Relaxed structures: La4Y2C3Se3

In La4Y2C3Se3, every C atom was replaced by Si or Ge. Each began in the structure of La4Y2C3Se3, and the atoms and the lattice relaxed within its symmetry.

La4Y2C3Se3 (C2/m), relaxed in r2SCAN+SOC:
{"group": "C2/m", "cell": {"a": 6.841, "b": 11.887, "c": 7.268, "beta": 108.56}, "sites": [["C", "2a", 0, 0, 0], ["C", "4g", 0, 0.3448, 0], ["La", "8j", 0.2391, 0.1664, 0.2097], ["Se", "2d", 0, 0.5, 0.5], ["Se", "4h", 0, 0.1572, 0.5], ["Y", "4i", 0.2288, 0.5, 0.1958]]}

La4Y2Si3Se3 (C2/m), relaxed in PBEsol:
{"group": "C2/m", "cell": {"a": 7.322, "b": 12.638, "c": 7.39, "beta": 109.46}, "sites": [["La", "8j", 0.2483, 0.1681, 0.2438], ["Se", "2d", 0, 0.5, 0.5], ["Se", "4h", 0, 0.1569, 0.5], ["Si", "2a", 0, 0, 0], ["Si", "4g", 0, 0.3396, 0], ["Y", "4i", 0.2477, 0.5, 0.2371]]}

La4Y2Si3Se3 (C2/m), relaxed in r2SCAN+SOC:
{"group": "C2/m", "cell": {"a": 7.452, "b": 12.874, "c": 7.516, "beta": 109.57}, "sites": [["La", "8j", 0.247, 0.1677, 0.24], ["Se", "2d", 0, 0.5, 0.5], ["Se", "4h", 0, 0.1565, 0.5], ["Si", "2a", 0, 0, 0], ["Si", "4g", 0, 0.3391, 0], ["Y", "4i", 0.2463, 0.5, 0.2308]]}

La4Y2Si3Se3 (C2/m), relaxed in HSE06:
{"group": "C2/m", "cell": {"a": 7.437, "b": 12.835, "c": 7.49, "beta": 109.6}, "sites": [["La", "8j", 0.2469, 0.1677, 0.2396], ["Se", "2d", 0, 0.5, 0.5], ["Se", "4h", 0, 0.1565, 0.5], ["Si", "2a", 0, 0, 0], ["Si", "4g", 0, 0.3387, 0], ["Y", "4i", 0.2465, 0.5, 0.2304]]}

La4Y2Ge3Se3 (C2/m), relaxed in PBEsol:
{"group": "C2/m", "cell": {"a": 7.362, "b": 12.709, "c": 7.38, "beta": 109.62}, "sites": [["Ge", "2a", 0, 0, 0], ["Ge", "4g", 0, 0.3391, 0], ["La", "8j", 0.2487, 0.168, 0.2448], ["Se", "2d", 0, 0.5, 0.5], ["Se", "4h", 0, 0.1568, 0.5], ["Y", "4i", 0.2479, 0.5, 0.2375]]}

La4Y2Ge3Se3 (C2/m), relaxed in r2SCAN+SOC:
{"group": "C2/m", "cell": {"a": 7.482, "b": 12.926, "c": 7.51, "beta": 109.67}, "sites": [["Ge", "2a", 0, 0, 0], ["Ge", "4g", 0, 0.3387, 0], ["La", "8j", 0.2472, 0.1677, 0.2405], ["Se", "2d", 0, 0.5, 0.5], ["Se", "4h", 0, 0.1564, 0.5], ["Y", "4i", 0.2463, 0.5, 0.2305]]}

La4Y2Ge3Se3 (C2/m), relaxed in HSE06:
{"group": "C2/m", "cell": {"a": 7.472, "b": 12.898, "c": 7.491, "beta": 109.7}, "sites": [["Ge", "2a", 0, 0, 0], ["Ge", "4g", 0, 0.3384, 0], ["La", "8j", 0.2472, 0.1677, 0.2406], ["Se", "2d", 0, 0.5, 0.5], ["Se", "4h", 0, 0.1564, 0.5], ["Y", "4i", 0.2468, 0.5, 0.231]]}
